Orthorhombic V2CrPd from first principles

This crystal was derived from Nb3Pd (Pm-3n) by replacing Nb by Cr, then replacing 66.7% of the Cr by V in an ordered pattern.

Method
Our DFT code relaxed the cell in PBEsol, with our DFT code's soft PAW datasets, plane waves to 420 eV, Gaussian smearing of 0.1 eV. That geometry also served for LDA (VASP). A copy was also relaxed with the machine-learned potential SevenNet-l3i5.

Computing times, on virtual CPUs of a shared AMD EPYC server
Method | k-points | One run
PBEsol (our DFT code) | 9×9×9 | 2 min on 2 CPUs
LDA (VASP) | 9×9×9 | not given
r2SCAN (our DFT code) | 9×9×9 | 2.5 min on 2 CPUs
SevenNet-l3i5 | n/a | under 1 s on 1 CPU
PBEsol+DMFT (w2dynamics) | 8×8×8 | not given
One run is the wall time to compute the 8-atom cell from scratch, at fixed geometry with those k-points, plus any analysis of its bands, orbitals and charges, which differs between methods. DMFT's k-points and times are for primitive cells, which can have fewer atoms, and one run covers its bands and all the iterations of its loop.

Bulk V2CrPd was computed with parallel spins. At its relaxed geometry under PBEsol, one antiparallel start ends within 15 meV per magnetic atom, so the true order is left open.

Properties
Method | Formation energy (eV/atom) | Spin moment per atom (μB) | Volume per atom (Å³) | Bulk modulus (GPa)
PBEsol | −0.046 | 0.15 | 13.07 | 194
SevenNet-l3i5 | −0.100 | n/a | 13.53 | 202
LDA | n/a | 0.00 | n/a | n/a

It has no band gap in PBEsol, and the states at the Fermi level are mainly V d and Cr d. The hybrid HSE06 in our DFT code has no result, as its electronic state failed the program's own checks. Dynamical mean-field theory (PBEsol+DMFT in w2dynamics; U = 4.5 eV and J = 0.7 eV on Cr d; U = 5.1 eV and J = 0.7 eV on Pd d; U = 4.9 eV and J = 0.64 eV on V d) describes the paramagnet at 600 K. Such results depend on U and J. The paramagnet is a Fermi liquid. It has a mass enhancement of 1.6 and unscreened d moments of up to 1.0 μB.

Stability
At 0 K, PBEsol finds no imaginary vibration at the zone centre. Its PBEsol energy of mixing from Cr3Pd and V3Pd in the Pm-3n structure is −8 meV/atom.

Structure
The crystal is orthorhombic (Ama2). Its primitive cell in POSCAR format:
V2CrPd
1.0
4.7217 0 0
0 4.7065 -0.0127
0 -0.0127 4.7065
V Cr Pd
4 2 2
Direct
0.25 0.0046 0.4954
0.75 0.0046 0.4954
0.5 0.7493 0.0044
0 0.4956 0.7507
0.5 0.2465 0.0021
0 0.4979 0.2535
0 0.9992 0.9977
0.5 0.5023 0.5008